Relaxed structures: WP2

The amount of C in WP2 was varied, by putting it in place of one P atom (5-fold site) in cells of 36, 24 and 12 atoms. In each cell the atoms and the lattice relaxed.

C substituting for P (5-fold site) in WP2 (Cmc21), 4.17% C, relaxed in r2SCAN:
36
Lattice="-4.7604 5.5508 4.9545 -4.7604 -5.5508 -4.9545 -4.7604 -5.5538 4.9579" pbc="T T T"
P -6.347 -6.344 -3.059
W -4.766 -4.533 -2.46
P -7.937 -2.243 -1.472
P -4.758 -2.243 -1.472
P -6.347 -4.762 -0.569
W -6.347 -1.039 0.02
W -3.166 -1.032 -0.003
W -7.892 -6.564 0.072
P -7.94 -8.873 1
P -9.522 -3.329 1.001
P -6.347 -3.323 1.001
P -3.173 -3.329 1.001
C -6.347 -6.279 1.842
P -9.519 -6.345 1.904
P -7.928 -0.774 1.913
P -4.767 -0.774 1.913
W -7.891 -4.594 2.462
W -4.804 -4.594 2.462
W -11.108 -4.527 2.495
W -3.168 1.018 2.495
W -6.347 1.059 2.472
P -6.347 3.56 3.227
P -11.108 -2.231 3.501
P -7.955 -2.246 3.481
P -4.739 -2.246 3.481
P -12.714 -4.789 4.372
P -9.501 -4.789 4.372
P -6.347 -4.795 4.371
P -7.923 0.772 4.376
P -4.771 0.772 4.376
W -6.347 -1.05 4.955
W -9.563 -1.013 5.027
W -4.768 4.519 4.952
P -6.347 -3.336 5.945
P -9.515 -3.322 5.954
P -7.936 -0.794 6.859

C substituting for P (5-fold site) in WP2 (Cmc21), 4.17% C, relaxed in PBEsol:
36
Lattice="-4.7105 5.5287 4.9189 -4.7105 -5.5287 -4.9189 -4.7105 -5.5353 4.9263" pbc="T T T"
P -6.281 -6.334 -3.034
W -4.717 -4.52 -2.448
P -7.853 -2.261 -1.454
P -4.708 -2.261 -1.454
P -6.281 -4.732 -0.563
W -6.281 -1.03 0.014
W -3.133 -1.028 -0.007
W -7.808 -6.537 0.07
P -7.859 -8.815 1.003
P -9.42 -3.292 1.003
P -6.281 -3.281 1.003
P -3.142 -3.292 1.003
C -6.281 -6.251 1.814
P -9.423 -6.335 1.897
P -7.843 -0.783 1.903
P -4.718 -0.783 1.903
W -7.806 -4.582 2.44
W -4.755 -4.582 2.44
W -10.991 -4.514 2.474
W -3.134 1.009 2.471
W -6.281 1.055 2.451
P -6.281 3.535 3.189
P -10.991 -2.252 3.484
P -7.874 -2.27 3.464
P -4.687 -2.27 3.464
P -12.583 -4.763 4.345
P -9.399 -4.763 4.345
P -6.281 -4.771 4.346
P -7.841 0.777 4.348
P -4.72 0.777 4.348
W -6.281 -1.047 4.915
W -4.718 4.5 4.912
W -9.464 -1.008 4.989
P -9.413 -3.286 5.922
P -6.281 -3.301 5.912
P -7.849 -0.806 6.815

C substituting for P (5-fold site) in WP2 (Cmc21), 6.25% C, relaxed in r2SCAN:
24
Lattice="4.7548 -5.5339 0.0024 1.5838 5.5308 4.9359 -1.5849 -5.536 4.942" pbc="T T T"
P 3.165 -3.305 1.003
P 3.172 -6.322 1.896
P 1.589 -0.791 1.908
W 1.574 -4.52 2.488
W 4.757 -4.489 2.468
P 4.753 -1.988 3.216
P 3.17 -7.775 3.482
P 1.562 -2.236 3.493
P -0.004 -4.784 4.372
P 3.188 -4.734 4.35
P 1.574 0.757 4.351
P 4.752 0.764 4.367
W 3.172 -1.027 4.939
W 1.577 4.496 4.937
W 1.635 -6.547 5.016
W -0.046 -1.022 5.013
P 3.187 -3.315 5.922
P 1.551 2.206 5.931
P 0.021 -3.321 5.954
C 3.169 -6.265 6.773
P 1.576 -0.806 6.85
W 1.635 -4.59 7.398
W 4.712 -4.592 7.405
P 1.604 -2.261 8.43

C substituting for P (5-fold site) in WP2 (Cmc21), 6.25% C, relaxed in PBEsol:
24
Lattice="4.7036 -5.5129 0.0056 1.5669 5.5071 4.9015 -1.5677 -5.5176 4.9136" pbc="T T T"
P 3.128 -3.266 1.007
P 3.14 -6.311 1.891
P 1.567 -0.801 1.899
W 4.705 -4.473 2.449
W 1.557 -4.509 2.468
P 4.701 -1.993 3.183
P 3.136 -7.778 3.469
P 1.542 -2.256 3.48
P -0.004 -4.76 4.349
P 3.155 -4.706 4.325
P 1.556 0.761 4.322
P 4.701 0.768 4.345
W 3.137 -1.024 4.904
W 1.56 4.476 4.899
W 1.619 -6.522 4.983
W -0.047 -1.018 4.979
P 0.026 -3.286 5.926
P 3.154 -3.278 5.894
P 1.531 2.217 5.9
C 3.136 -6.24 6.718
P 1.562 -0.822 6.811
W 1.621 -4.582 7.348
W 4.66 -4.583 7.356
P 1.591 -2.288 8.386

C substituting for P (5-fold site) in WP2 (Cmc21), 12.5% C, relaxed in r2SCAN:
12
Lattice="-1.5808 5.4885 0.0046 3.1567 -0.0054 -4.8884 -3.1499 -0.0008 -4.884" pbc="T T T"
W 0.05 0.956 -7.353
P 0.006 3.512 -6.558
P -3.163 3.219 -6.287
P -1.547 0.785 -5.483
P 1.558 0.747 -5.433
W -1.607 4.473 -4.82
W 1.612 4.484 -4.807
P -1.555 2.202 -3.906
P 1.555 2.194 -3.868
P 0.005 4.647 -2.987
C -3.156 4.771 -3.048
W -0.049 0.904 -2.436

C substituting for P (5-fold site) in WP2 (Cmc21), 12.5% C, relaxed in PBEsol:
12
Lattice="-1.5634 5.4697 0.0006 3.1217 -0.0019 -4.8569 -3.1151 0.0028 -4.8527" pbc="T T T"
W 0.05 0.956 -7.313
P 0.005 3.487 -6.53
P -3.129 3.179 -6.24
P -1.529 0.8 -5.449
P 1.54 0.757 -5.394
W -1.593 4.463 -4.794
W 1.597 4.473 -4.782
P -1.534 2.223 -3.873
P 1.535 2.214 -3.834
P 0.007 4.618 -2.963
C -3.123 4.756 -3.048
W -0.05 0.896 -2.426
